Relaxed structures: Cs2Te3

Films of Cs2Te3 with (100) faces were cut to different thicknesses. Each has the bulk's composition, and bare surfaces. The in-plane lattice was held at the bulk's, and all atoms relaxed.

The (100) surface of Cs2Te3 (Immm), 4.4 Å film, relaxed in r2SCAN:
10
Lattice="8.9165 0 0 0 11.1863 0 0 0 15.1979" pbc="T T F"
Cs 4.458 2.644 6.304
Cs 4.458 8.542 6.304
Te 0 0 6.354
Te 2.243 5.593 7.192
Te 6.674 5.593 7.192
Te 2.215 0 8.006
Te 6.701 0 8.006
Te 4.458 5.593 8.844
Cs 0 2.949 8.894
Cs 0 8.237 8.894

The (100) surface of Cs2Te3 (Immm), 4.4 Å film, relaxed in PBEsol:
10
Lattice="8.6415 0 0 0 11.0123 0 0 0 15.1979" pbc="T T F"
Cs 4.321 2.648 6.312
Cs 4.321 8.364 6.312
Te 0 0 6.37
Te 2.103 5.506 7.195
Te 6.538 5.506 7.195
Te 2.217 0 8.003
Te 6.424 0 8.003
Te 4.321 5.506 8.828
Cs 0 2.858 8.886
Cs 0 8.154 8.886

The (100) surface of Cs2Te3 (Immm), 6.6 Å film, relaxed in r2SCAN:
15
Lattice="8.9165 0 0 0 11.1863 0 0 0 17.3952" pbc="T T F"
Cs 4.458 2.573 6.227
Cs 4.458 8.613 6.227
Te 2.351 5.593 6.594
Te 6.566 5.593 6.594
Te 0 0 6.792
Te 2.24 0 8.698
Te 6.677 0 8.698
Cs 0 3.375 8.698
Te 4.458 5.593 8.698
Cs 0 7.811 8.698
Te 0 0 10.604
Te 2.351 5.593 10.802
Te 6.566 5.593 10.802
Cs 4.458 2.573 11.168
Cs 4.458 8.613 11.168

The (100) surface of Cs2Te3 (Immm), 6.6 Å film, relaxed in PBEsol:
15
Lattice="8.6415 0 0 0 11.0123 0 0 0 17.3952" pbc="T T F"
Cs 4.321 2.547 6.266
Cs 4.321 8.465 6.266
Te 2.224 5.506 6.606
Te 6.417 5.506 6.606
Te 0 0 6.783
Te 2.21 0 8.698
Te 6.432 0 8.698
Cs 0 3.288 8.698
Te 4.321 5.506 8.698
Cs 0 7.724 8.698
Te 0 0 10.613
Te 2.224 5.506 10.789
Te 6.417 5.506 10.789
Cs 4.321 2.547 11.13
Cs 4.321 8.465 11.13

The (100) surface of Cs2Te3 (Immm), 8.8 Å film, relaxed in r2SCAN:
20
Lattice="8.9165 0 0 0 11.1863 0 0 0 19.5925" pbc="T T F"
Cs 4.458 2.599 5.97
Cs 4.458 8.587 5.97
Te 0 0 6.511
Te 2.265 5.593 6.671
Te 6.652 5.593 6.671
Te 2.286 0 8.077
Te 6.63 0 8.077
Te 4.458 5.593 8.382
Cs 0 3.215 8.758
Cs 0 7.972 8.758
Cs 4.458 2.379 10.834
Cs 4.458 8.808 10.834
Te 0 0 11.211
Te 2.172 5.593 11.516
Te 6.744 5.593 11.516
Te 2.194 0 12.922
Te 6.723 0 12.922
Te 4.458 5.593 13.081
Cs 0 2.994 13.623
Cs 0 8.192 13.623

The (100) surface of Cs2Te3 (Immm), 8.8 Å film, relaxed in PBEsol:
20
Lattice="8.6415 0 0 0 11.0123 0 0 0 19.5925" pbc="T T F"
Cs 4.321 2.591 6.136
Cs 4.321 8.422 6.136
Te 0 0 6.652
Te 2.159 5.506 6.789
Te 6.482 5.506 6.789
Te 2.255 0 8.249
Te 6.387 0 8.249
Te 4.321 5.506 8.546
Cs 0 3.16 8.779
Cs 0 7.852 8.779
Cs 4.321 2.346 10.813
Cs 4.321 8.666 10.813
Te 0 0 11.046
Te 2.066 5.506 11.343
Te 6.576 5.506 11.343
Te 2.161 0 12.804
Te 6.48 0 12.804
Te 4.321 5.506 12.941
Cs 0 2.915 13.457
Cs 0 8.097 13.457
